Relaxed structures: IrPtO4

Films of IrPtO4 with (010) faces were cut to different thicknesses. Each has the bulk's composition, and bare surfaces. Indices refer to the conventional cell of the ordered crystal (Cmmm). On the tetragonal axes of the simpler crystal in which Ir and Pt aren't told apart, (010) is of the type {110}. The in-plane lattice was held at the bulk's, and all atoms relaxed.

IrPtO4 (Cmmm), relaxed in PBE (Quantum ESPRESSO):
{"group": "Cmmm", "cell": {"a": 6.432, "b": 6.467, "c": 3.207}, "sites": [["Ir", "2c", 0, 0.5, 0.5], ["O", "4g", 0.1888, 0.5, 0], ["O", "4j", 0, 0.1943, 0.5], ["Pt", "2a", 0, 0, 0]]}

The (010) surface of IrPtO4 (Cmmm), 6.5 Å film, relaxed in PBE (Quantum ESPRESSO):
12
Lattice="3.2071 0 0 0 6.4324 0 0 0 18.7457" pbc="T T F"
O 1.604 3.216 6.489
O 0 1.194 7.627
O 0 5.238 7.627
Pt 0 3.216 7.691
Ir 1.604 0 7.833
O 1.604 3.216 8.975
O 1.604 0 9.77
Ir 1.604 3.216 10.913
Pt 0 0 11.055
O 0 2.022 11.118
O 0 4.411 11.118
O 1.604 0 12.256

The (010) surface of IrPtO4 (Cmmm), 9.7 Å film, relaxed in PBE (Quantum ESPRESSO):
18
Lattice="3.2071 0 0 0 6.4324 0 0 0 21.9809" pbc="T T F"
O 1.604 3.216 6.522
O 0 1.199 7.621
O 0 5.234 7.621
Pt 0 3.216 7.739
Ir 1.604 0 7.785
O 1.604 3.216 9.014
O 1.604 0 9.707
Pt 0 0 10.99
O 0 2.001 10.99
Ir 1.604 3.216 10.99
O 0 4.431 10.99
O 1.604 0 12.274
O 1.604 3.216 12.967
Ir 1.604 0 14.196
Pt 0 3.216 14.242
O 0 1.199 14.36
O 0 5.234 14.36
O 1.604 3.216 15.459

The (010) surface of IrPtO4 (Cmmm), 12.9 Å film, relaxed in PBE (Quantum ESPRESSO):
24
Lattice="3.2071 0 0 0 6.4324 0 0 0 25.2161" pbc="T T F"
O 1.604 3.216 6.507
O 0 1.194 7.62
O 0 5.238 7.62
Pt 0 3.216 7.72
Ir 1.604 0 7.801
O 1.604 3.216 8.992
O 1.604 0 9.738
Pt 0 0 11.027
O 0 2 10.973
Ir 1.604 3.216 10.967
O 0 4.432 10.973
O 1.604 0 12.287
O 1.604 3.216 12.93
Ir 1.604 0 14.249
O 0 1.216 14.243
Pt 0 3.216 14.19
O 0 5.216 14.243
O 1.604 3.216 15.478
O 1.604 0 16.224
Ir 1.604 3.216 17.415
Pt 0 0 17.496
O 0 2.022 17.596
O 0 4.411 17.596
O 1.604 0 18.709
